Relaxed structures: InAlO3

One point defect at a time was put into InAlO3: Al-on-In antisite; H interstitial. The perfect cell has 40 atoms. Its lattice was held, and the atoms relaxed.

A neutral Al-on-In antisite in InAlO3 (R32), 40-atom cell, relaxed in LDA (VASP):
{"group": "R3", "cell": {"a": 10.304, "c": 13.484}, "sites": [["Al", "3a", 0, 0, 0.1046], ["Al", "3a", 0, 0, 0.5997], ["Al", "3a", 0, 0, 0.898], ["Al", "9b", 0.0016, 0.4984, 0.1053], ["Al", "9b", 0.1696, 0.8287, 0.2312], ["In", "3a", 0, 0, 0.3886], ["In", "9b", 0.0003, 0.4986, 0.6067], ["In", "9b", 0.0073, 0.5067, 0.3894], ["O", "9b", 0.0009, 0.3662, 0.0027], ["O", "9b", 0.0032, 0.1602, 0.5035], ["O", "9b", 0.0036, 0.6699, 0.4995], ["O", "9b", 0.0041, 0.17, 0.1679], ["O", "9b", 0.0332, 0.8281, 0.3343], ["O", "9b", 0.1368, 0.1352, 0.0011], ["O", "9b", 0.1681, 0.0031, 0.8349], ["O", "9b", 0.1763, 0.1478, 0.6599]]}

A neutral H interstitial in InAlO3 (R32), 40-atom cell, relaxed in LDA (VASP):
41
Lattice="5.1522 2.9746 -4.4947 5.1522 -2.9746 4.4947 0 -5.9492 -4.4947" pbc="T T T"
Al 5.166 -2.948 -7.593
O 5.979 -4.453 -6.725
O 6.019 -1.49 -6.73
In 2.559 -4.43 -5.375
In 7.697 -4.499 -5.258
In 5.109 0.009 -5.307
O 1.418 -5.912 -4.464
O 4.424 -4.742 -4.467
O 7.048 -2.701 -4.511
O 3.95 -1.487 -4.492
O 4.498 1.804 -4.498
O 6.959 -0.32 -4.448
In 5.155 -2.955 -3.703
H 3.364 -5.193 -3.208
Al 5.289 -5.972 -3.13
Al 2.565 -1.491 -3.104
Al 7.721 -1.498 -3.066
O 8.599 -5.904 -2.281
O 3.469 -5.714 -2.341
O 6.047 -4.493 -2.267
O 3.45 -0.02 -2.261
O 8.549 -2.967 -2.241
O 3.379 -2.949 -2.21
O 6.012 -1.478 -2.233
O 8.587 -0.007 -2.238
Al 7.723 -4.458 -1.391
Al 5.128 -0.01 -1.407
Al 2.518 -4.376 -1.299
In 5.143 -2.962 -0.78
O 4.467 -7.69 -0.042
O 7.035 -5.663 -0.005
O 3.937 -4.435 0.02
O 7.024 -3.272 -0.005
O 4.437 -1.183 0.034
O 6.528 -0.045 -0.023
In 7.774 -1.515 0.738
In 5.152 -5.928 0.781
In 2.537 -1.542 0.755
O 5.988 -1.498 2.23
O 6.024 -4.426 2.254
Al 5.157 -2.965 3.101
